Relaxed structures: Sc2O3

Hydrostatic pressure was applied to Sc2O3. The atoms and the lattice relaxed at each pressure.

Sc2O3 (R-3c), at 2 GPa, relaxed in PBEsol (VASP):
{"group": "R-3c", "cell": {"a": 5.308, "c": 14.08}, "sites": [["O", "18e", 0, 0.2984, 0.25], ["Sc", "12c", 0, 0, 0.1436]]}

Sc2O3 (R-3c), at 2 GPa, relaxed in PBE (SIESTA):
{"group": "R-3c", "cell": {"a": 5.35, "c": 14.214}, "sites": [["O", "18e", 0, 0.2992, 0.25], ["Sc", "12c", 0, 0, 0.1435]]}

Sc2O3 (R-3c), at 4 GPa, relaxed in PBEsol (VASP):
{"group": "R-3c", "cell": {"a": 5.294, "c": 14.009}, "sites": [["O", "18e", 0, 0.2982, 0.25], ["Sc", "12c", 0, 0, 0.1434]]}

Sc2O3 (R-3c), at 4 GPa, relaxed in PBE (SIESTA):
{"group": "R-3c", "cell": {"a": 5.335, "c": 14.141}, "sites": [["O", "18e", 0, 0.2991, 0.75], ["Sc", "12c", 0, 0, 0.1433]]}

Sc2O3 (R-3c), at 6 GPa, relaxed in PBEsol (VASP):
{"group": "R-3c", "cell": {"a": 5.281, "c": 13.939}, "sites": [["O", "18e", 0, 0.2981, 0.75], ["Sc", "12c", 0, 0, 0.1432]]}

Sc2O3 (R-3c), at 6 GPa, relaxed in PBE (SIESTA):
{"group": "R-3c", "cell": {"a": 5.321, "c": 14.068}, "sites": [["O", "18e", 0, 0.2989, 0.25], ["Sc", "12c", 0, 0, 0.1431]]}
